Crystal record: HfZrTa2N4 (Pmm2)

The starting structure is that of HfN (P6_3/mmc), with 1/2 of the Hf replaced by Ta and 1/4 of the Hf replaced by Zr in one ordered arrangement.

The geometry is from r2SCAN (500 eV cutoff) under symmetry constraints. Values from PBEsol follow a separate relaxation.

Computing times, on virtual CPUs of a shared AMD EPYC server
Method | k-points | One run
r2SCAN | 12×7×7 | 89 s on 1 CPU
PBEsol | 12×7×7 | 61 s on 1 CPU
r2SCAN+rVV10 | 12×7×7 | 50 s on 1 CPU
HSE06 | 10×6×6 | 1.7 min on 4 CPUs
One run is the wall time to compute the 8-atom cell from scratch, at fixed geometry with those k-points, plus any analysis of its bands, orbitals and charges, which differs between methods.

The resistivity is only the part that phonons cause in a perfect, ordered crystal, by the Boltzmann equation with harmonic phonons and no thermal expansion. In tests, half of 74 compounds measured 1.1 to 2 times r2SCAN's value, or 1.2 to 2.1 times PBEsol's, in part from their defects. A quarter measured more, carbides often several times as much, and a few about a third less than was computed. Spin-orbit coupling is left out, and can matter with Hf or Ta: in tests with Ta, W, Re, Ir and Pt, leaving it out put the resistivity 4 to 36% low. The mean over directions is the inverse of the mean conductivity, and is near a polycrystal's value.

Property | Method and value
Formation energy (eV/atom) | r2SCAN gives −1.552, PBEsol gives −1.562
Volume per atom (Å³) | r2SCAN gives 11.15, PBEsol gives 10.96
Resistivity from phonons at 300 K (mean over directions), in μΩ cm | r2SCAN gives 27.9, PBEsol gives 21.7
Bulk modulus (GPa) | PBEsol gives 314

It has no band gap in r2SCAN. It has none in HSE06 either.

At 0 K, r2SCAN finds no imaginary vibration in a supercell of 128 atoms.

The crystal is orthorhombic (Pmm2). Its primitive cell in extended XYZ format, in Å:
8
Lattice="3.0466 0 0 0 5.5245 0 0 0 5.3019" pbc="T T T"
N 1.523 4.148 5.244
N 1.523 1.376 5.244
N 0 4.119 2.71
N 0 1.406 2.71
Zr 1.523 0 1.785
Hf 0 2.762 0.867
Ta 0 0 4.412
Ta 1.523 2.762 3.537